Cubic La6NiSn2 from first principles

The starting structure is a calculated one from the Alexandria database (agm005777623).

Structure relaxed by r2SCAN in our DFT code. Also run on that structure: the hybrid HSE06 (our DFT code). Relaxed separately: PBEsol (our DFT code) and the machine-learned potential PET-OMat-S.

Computing times, on virtual CPUs of a shared Intel Xeon server
Method | k-points | One run
r2SCAN (our DFT code) | 6×6×6 | 1.9 min on 1 CPU
r2SCAN (VASP) | 6×6×6 | not given
PBEsol (our DFT code) | 6×6×6 | 77 s on 1 CPU
r2SCAN+rVV10 (our DFT code) | 6×6×6 | 73 s on 1 CPU
HSE06 (our DFT code) | 6×6×6 | 4.2 min on 8 CPUs
PET-OMat-S | n/a | under 1 s on 1 CPU
PBEsol+DMFT (w2dynamics) | 6×6×6 | not given
One run is the wall time to compute the 9-atom cell from scratch, at fixed geometry with those k-points, plus any analysis of its bands, orbitals and charges, which differs between methods. DMFT's k-points and times are for primitive cells, which can have fewer atoms, and one run covers its bands and all the iterations of its loop.

The properties listed below are for a state with no moment on Ni. HSE06 tends to make a metal's bands too wide and its moments too large, so a GGA is often nearer to measurement. The density of states is a broadened average over interpolated bands, and can be 20% or more from the value at the Fermi level itself.

Property | r2SCAN | HSE06 | PBEsol | PET-OMat-S
Formation energy (eV/atom) | −0.519 | n/a | −0.464 | −0.436
Volume per atom (Å³) | 31.10 | n/a | 29.26 | 31.37
Bulk modulus (GPa) | n/a | n/a | 44 | 36
Density of states at E_F (states/eV per atom) | 0.90 | 0.76 | 0.90 | n/a
Shear modulus (GPa) | n/a | n/a | 26 | 16
Debye temperature from elasticity (K) | n/a | n/a | 204 | 164
Highest phonon at Γ (cm⁻¹) | n/a | n/a | 169 | 169

It has no band gap in r2SCAN, and the states at the Fermi level are mainly La d. It has none in HSE06 either. Dynamical mean-field theory (PBEsol+DMFT in w2dynamics; U = 8.5 eV and J = 0.93 eV on Ni d; no 4f states) describes the paramagnet at 600 K. Such results depend on U and J. The paramagnet is a Fermi liquid. It has a mass enhancement of 1.0 and no large unscreened d moment.

At 0 K, PBEsol finds no imaginary vibration at the zone centre.

The crystal is cubic (Fm-3m). Its primitive cell in extended XYZ format, in Å:
9
Lattice="0 5.1921 5.1921 5.1921 0 5.1921 5.1921 5.1921 0" pbc="T T T"
Ni 0 0 0
Sn 2.596 2.596 2.596
Sn 7.788 7.788 7.788
La 2.659 5.192 5.192
La 7.725 5.192 5.192
La 5.192 2.659 5.192
La 5.192 7.725 5.192
La 5.192 5.192 2.659
La 5.192 5.192 7.725